Crystal record: CoPb3Sb (P42/mnm)

The starting structure is that of PtPb3Bi (P42/mnm), with Pt replaced by Co, and Bi replaced by Sb.

Method
VASP relaxed the atoms and the lattice in PBE, with PBE PAW potentials (Co, Sb, Pb_d), a 520 eV cutoff, Gaussian smearing of 0.1 eV and 2×2×7 k-points along the computed cell's own vectors. The spins are collinear and spin–orbit coupling is left out, so no moment has an orbital part. An atom's moment is the part within a sphere round it, so the atoms' moments needn't add up to the cell's.

Computing times, on virtual CPUs of a shared server
Method | k-points | Work | Runs | Total CPU time
PBE (VASP) | 2×2×7 | 1 cell of 20 atoms, relaxed | 6 | 8.8 h
A total includes any relaxation, mostly from another method's geometry, and further runs for band edges, spin states, other properties or references, whose cells and meshes can differ.

The PBE formation energy is against the pure elements, each relaxed by the same method, and has no fitted corrections. In a test on known compounds, such values lay typically 0.05 eV per atom from measured enthalpies, and over 0.18 in one case of ten.

Structure
The crystal is tetragonal, P42/mnm (No. 136), with a = 11.380 Å, c = 3.999 Å. These and the sites are of the conventional cell, and the computed one has 20 atoms.

Element | Site | Position | Spin moment in PBE (μB)
Co | 4f | 0.4172, 0.4172, 0 | 0.00
Sb | 4g | 0.1871, 0.8129, 0 | 0.00
Pb | 8i | 0.1779, 0.4978, 0 | 0.00
Pb | 4f | 0.1018, 0.1018, 0 | 0.00

Results
Property | Method and value
Net spin moment of the 20-atom cell | PBE gives 0.00 μB
Formation energy | PBE gives 0.092 eV/atom
Volume | PBE gives 25.89 Å³ per atom

In PBE the state given has no atom with a moment of 0.1 μB or more, and no gap or one of under 0.1 eV. Its spins started with sizes of 2.5 μB on Co. The crystal was first relaxed from a start with parallel spins, and two other patterns of signs were then tried at that geometry. Both ended with much the same moments as the first. An order that wasn't tried may lie lower. The relaxation kept the symmetry of the atoms and their starting spins. Any distortions of under 0.02 Å were then averaged out.

As the formation energy is positive, the crystal is unstable against its elements in this method.